Relaxed structures: Hf2ZrO6

Hydrostatic pressure was applied to Hf2ZrO6. The atoms and the lattice relaxed at each pressure.

Hf2ZrO6 (I4/mmm), unstable to distortion according to a learned potential, relaxed in r2SCAN (VASP):
{"group": "I4/mmm", "cell": {"a": 3.573, "c": 15.161}, "sites": [["Hf", "4e", 0, 0, 0.1671], ["O", "4d", 0, 0.5, 0.25], ["O", "8g", 0, 0.5, 0.0844], ["Zr", "2b", 0, 0, 0.5]]}

Hf2ZrO6 (I4/mmm), at 4 GPa, relaxed in r2SCAN (VASP):
{"group": "I4/mmm", "cell": {"a": 3.556, "c": 15.088}, "sites": [["Hf", "4e", 0, 0, 0.1671], ["O", "4d", 0, 0.5, 0.25], ["O", "8g", 0, 0.5, 0.0844], ["Zr", "2b", 0, 0, 0.5]]}

Hf2ZrO6 (I4/mmm), at 4 GPa, relaxed in PBEsol (VASP):
{"group": "I4/mmm", "cell": {"a": 3.543, "c": 15.035}, "sites": [["Hf", "4e", 0, 0, 0.167], ["O", "4d", 0, 0.5, 0.25], ["O", "8g", 0, 0.5, 0.0842], ["Zr", "2b", 0, 0, 0.5]]}

Hf2ZrO6 (I4/mmm), at 8 GPa, relaxed in r2SCAN (VASP):
{"group": "I4/mmm", "cell": {"a": 3.54, "c": 15.021}, "sites": [["Hf", "4e", 0, 0, 0.1671], ["O", "4d", 0, 0.5, 0.25], ["O", "8g", 0, 0.5, 0.0844], ["Zr", "2b", 0, 0, 0.5]]}

Hf2ZrO6 (I4/mmm), at 8 GPa, relaxed in PBEsol (VASP):
{"group": "I4/mmm", "cell": {"a": 3.527, "c": 14.967}, "sites": [["Hf", "4e", 0, 0, 0.167], ["O", "4d", 0, 0.5, 0.25], ["O", "8g", 0, 0.5, 0.0842], ["Zr", "2b", 0, 0, 0.5]]}

Hf2ZrO6 (I4/mmm), at 12 GPa, relaxed in r2SCAN (VASP):
{"group": "I4/mmm", "cell": {"a": 3.525, "c": 14.957}, "sites": [["Hf", "4e", 0, 0, 0.1671], ["O", "4d", 0, 0.5, 0.25], ["O", "8g", 0, 0.5, 0.0844], ["Zr", "2b", 0, 0, 0.5]]}

Hf2ZrO6 (I4/mmm), at 12 GPa, relaxed in PBEsol (VASP):
{"group": "I4/mmm", "cell": {"a": 3.512, "c": 14.902}, "sites": [["Hf", "4e", 0, 0, 0.167], ["O", "4d", 0, 0.5, 0.25], ["O", "8g", 0, 0.5, 0.0842], ["Zr", "2b", 0, 0, 0.5]]}
